Relaxed structures: TaMo3Se8

The amount of As in TaMo3Se8 was varied, by putting it in place of one Se atom (site 7 of 8) in cells of 24 and 12 atoms. In each cell the atoms and the lattice relaxed.

TaMo3Se8 (Pm), relaxed in rVV10 (our DFT code):
{"group": "Pm", "cell": {"a": 6.739, "b": 3.403, "c": 11.747, "beta": 106.25}, "sites": [["Mo", "1a", 0.3362, 0, 0.3368], ["Mo", "1a", 0.8289, 0, 0.8292], ["Mo", "1b", 0.582, 0.5, 0.5826], ["Se", "1a", 0.3903, 0, 0.1261], ["Se", "1a", 0.4483, 0, 0.708], ["Se", "1a", 0.8801, 0, 0.6212], ["Se", "1a", 0.9502, 0, 0.2142], ["Se", "1b", 0.1293, 0.5, 0.8706], ["Se", "1b", 0.2011, 0.5, 0.4614], ["Se", "1b", 0.6335, 0.5, 0.3744], ["Se", "1b", 0.6982, 0.5, 0.9571], ["Ta", "1b", 0.0851, 0.5, 0.0856]]}

TaMo3Se8 (Pm), relaxed in HSE06+D3(BJ) (our DFT code):
{"group": "Pm", "cell": {"a": 6.396, "b": 3.283, "c": 11.277, "beta": 105.42}, "sites": [["Mo", "1a", 0.3361, 0, 0.337], ["Mo", "1a", 0.8284, 0, 0.8285], ["Mo", "1b", 0.582, 0.5, 0.5826], ["Se", "1a", 0.3997, 0, 0.1251], ["Se", "1a", 0.4408, 0, 0.7092], ["Se", "1a", 0.8871, 0, 0.6192], ["Se", "1a", 0.9424, 0, 0.2168], ["Se", "1b", 0.1358, 0.5, 0.8688], ["Se", "1b", 0.1942, 0.5, 0.463], ["Se", "1b", 0.6403, 0.5, 0.3729], ["Se", "1b", 0.6911, 0.5, 0.9578], ["Ta", "1b", 0.0856, 0.5, 0.0865]]}

TaMo3Se8 (Pm), relaxed in optB88-vdW (CP2K):
{"group": "Pm", "cell": {"a": 6.825, "b": 3.399, "c": 11.771, "beta": 106.77}, "sites": [["Mo", "1a", 0.9994, 0, 0.6633], ["Mo", "1a", 0.9997, 0, 0.1704], ["Mo", "1b", 0.9994, 0.5, 0.4173], ["Se", "1a", 0.2554, 0, 0.378], ["Se", "1a", 0.2588, 0, 0.8738], ["Se", "1a", 0.7411, 0, 0.7874], ["Se", "1a", 0.7438, 0, 0.2923], ["Se", "1b", 0.2547, 0.5, 0.1281], ["Se", "1b", 0.2557, 0.5, 0.6251], ["Se", "1b", 0.7433, 0.5, 0.5393], ["Se", "1b", 0.7451, 0.5, 0.0429], ["Ta", "1b", 0.9996, 0.5, 0.9146]]}

As substituting for Se (site 7 of 8) in TaMo3Se8 (Pm), 6.25% As, relaxed in r2SCAN+D3(BJ) (our DFT code):
24
Lattice="0 6.6916 0 6.6069 -3.3458 -0.1576 -3.4936 0 -11.0655" pbc="T T T"
Se 1.266 -1.673 -10.702
As 1.291 1.673 -10.682
Se -2.194 1.673 -9.683
Se -2.202 5.019 -9.665
Mo 2.565 0.006 -9.294
Mo 2.565 3.34 -9.294
Se 0.484 -0.002 -7.887
Se 0.484 3.347 -7.887
Se 3.65 0.003 -7.013
Se 3.65 3.343 -7.013
Mo 1.816 -1.673 -6.531
Mo 1.814 1.673 -6.534
Se -0.276 1.673 -5.13
Se -0.276 5.019 -5.126
Se 2.882 1.673 -4.253
Se 2.881 -1.673 -4.245
Mo 1.05 0.002 -3.779
Mo 1.05 3.344 -3.779
Se 5.526 0.002 -2.528
Se 5.526 3.344 -2.528
Se 2.145 0.013 -1.459
Se 2.145 3.332 -1.459
Ta 0.242 1.673 -0.972
Ta 0.267 5.019 -0.989

As substituting for Se (site 7 of 8) in TaMo3Se8 (Pm), 6.25% As, relaxed in rVV10 (our DFT code):
24
Lattice="0 6.7985 0 6.6843 -3.3992 -0.1668 -3.5231 0 -11.2327" pbc="T T T"
Se 1.274 -1.7 -10.871
As 1.292 1.7 -10.853
Se -2.192 1.7 -9.826
Se -2.202 5.099 -9.809
Mo 2.606 0.007 -9.447
Mo 2.606 3.392 -9.447
Se 0.488 -0.002 -8.016
Se 0.488 3.401 -8.016
Se 3.712 0.003 -7.125
Se 3.712 3.396 -7.125
Mo 1.844 -1.7 -6.635
Mo 1.841 1.7 -6.637
Se -0.29 1.7 -5.213
Se -0.286 5.099 -5.208
Se 2.93 -1.7 -4.31
Se 2.934 1.7 -4.318
Mo 1.065 0.005 -3.84
Mo 1.065 3.394 -3.84
Se 5.582 0.003 -2.57
Se 5.582 3.396 -2.57
Se 2.183 0.014 -1.48
Se 2.183 3.385 -1.48
Ta 0.243 1.7 -0.974
Ta 0.274 5.099 -1

As substituting for Se (site 7 of 8) in TaMo3Se8 (Pm), 6.25% As, relaxed in HSE06+D3(BJ) (our DFT code):
24
Lattice="0 6.551 0 6.3448 -3.2755 -0.1873 -3.2994 0 -10.8176" pbc="T T T"
Se 1.214 -1.638 -10.491
As 1.214 1.638 -10.482
Se -1.995 1.638 -9.453
Se -2.002 4.913 -9.435
Mo 2.509 0.009 -9.105
Mo 2.509 3.267 -9.105
Se 0.439 -0.001 -7.742
Se 0.439 3.276 -7.742
Se 3.604 0.003 -6.865
Se 3.604 3.273 -6.865
Mo 1.774 -1.638 -6.404
Mo 1.776 1.638 -6.41
Se -0.301 1.638 -5.037
Se -0.305 4.913 -5.036
Se 2.848 -1.638 -4.156
Se 2.846 1.638 -4.163
Mo 1.025 -0.001 -3.706
Mo 1.025 3.277 -3.706
Se 5.248 0.005 -2.526
Se 5.248 3.271 -2.526
Se 2.146 0.015 -1.426
Se 2.146 3.261 -1.426
Ta 0.238 1.638 -0.964
Ta 0.265 4.913 -0.97

As substituting for Se (site 7 of 8) in TaMo3Se8 (Pm), 6.25% As, relaxed in optB88-vdW (CP2K):
24
Lattice="0 6.7912 0 6.7663 -3.3956 -0.143 -3.6064 0 -11.2347" pbc="T T T"
Se 1.276 -1.698 -10.862
As 1.298 1.698 -10.837
Se -2.278 1.698 -9.837
Se -2.284 5.093 -9.818
Mo 2.605 0.007 -9.434
Mo 2.605 3.389 -9.434
Se 0.487 -0.002 -8.004
Se 0.487 3.397 -8.004
Se 3.711 0.003 -7.114
Se 3.711 3.393 -7.114
Mo 1.843 -1.698 -6.623
Mo 1.841 1.698 -6.625
Se -0.29 1.698 -5.202
Se -0.287 5.093 -5.197
Se 2.931 -1.698 -4.299
Se 2.935 1.698 -4.307
Mo 1.066 0.005 -3.83
Mo 1.066 3.391 -3.83
Se 5.672 0.003 -2.532
Se 5.672 3.393 -2.532
Se 2.17 0.013 -1.471
Se 2.17 3.383 -1.471
Ta 0.243 1.698 -0.969
Ta 0.275 5.093 -0.996

As substituting for Se (site 7 of 8) in TaMo3Se8 (Pm), 12.5% As, relaxed in r2SCAN+D3(BJ) (our DFT code):
12
Lattice="0 -3.3444 0 -6.5563 0 0.1592 -3.4652 0 -11.0981" pbc="T T T"
As -5.283 -1.672 -10.56
Se -8.74 -1.672 -9.56
Mo -4.035 0 -9.144
Se -6.096 0 -7.733
Se -2.912 0 -6.876
Mo -4.748 -1.672 -6.39
Se -6.833 -1.672 -4.978
Se -3.68 -1.672 -4.106
Mo -5.509 0 -3.632
Se -1.086 0 -2.387
Se -4.411 0 -1.303
Ta -6.305 -1.672 -0.847

As substituting for Se (site 7 of 8) in TaMo3Se8 (Pm), 12.5% As, relaxed in rVV10 (our DFT code):
12
Lattice="0 -3.3974 0 -6.6409 0 0.162 -3.5096 0 -11.2771" pbc="T T T"
As -5.376 -1.699 -10.73
Se -8.834 -1.699 -9.713
Mo -4.079 0 -9.302
Se -6.178 0 -7.863
Se -2.939 0 -6.99
Mo -4.808 -1.699 -6.493
Se -6.933 -1.699 -5.06
Se -3.717 -1.699 -4.171
Mo -5.582 0 -3.692
Se -1.111 0 -2.42
Se -4.461 0 -1.324
Ta -6.388 -1.699 -0.847

As substituting for Se (site 7 of 8) in TaMo3Se8 (Pm), 12.5% As, relaxed in HSE06+D3(BJ) (our DFT code):
12
Lattice="0 -3.2726 0 -6.3042 0 0.19 -3.2736 0 -10.8395" pbc="T T T"
As -5.103 -1.636 -10.314
Se -8.287 -1.636 -9.29
Mo -3.825 0 -8.917
Se -5.881 0 -7.555
Se -2.699 0 -6.691
Mo -4.531 -1.636 -6.23
Se -6.603 -1.636 -4.855
Se -3.459 -1.636 -3.98
Mo -5.279 0 -3.526
Se -1.1 0 -2.353
Se -4.16 0 -1.234
Ta -6.057 -1.636 -0.796

As substituting for Se (site 7 of 8) in TaMo3Se8 (Pm), 12.5% As, relaxed in optB88-vdW (CP2K):
12
Lattice="0 -3.3941 0 -6.7128 0 0.1401 -3.5848 0 -11.2815" pbc="T T T"
As -5.444 -1.697 -10.745
Se -8.983 -1.697 -9.746
Mo -4.157 0 -9.318
Se -6.253 0 -7.874
Se -3.016 0 -7.005
Mo -4.884 -1.697 -6.503
Se -7.008 -1.697 -5.07
Se -3.788 -1.697 -4.185
Mo -5.652 0 -3.706
Se -1.102 0 -2.405
Se -4.543 0 -1.338
Ta -6.459 -1.697 -0.866
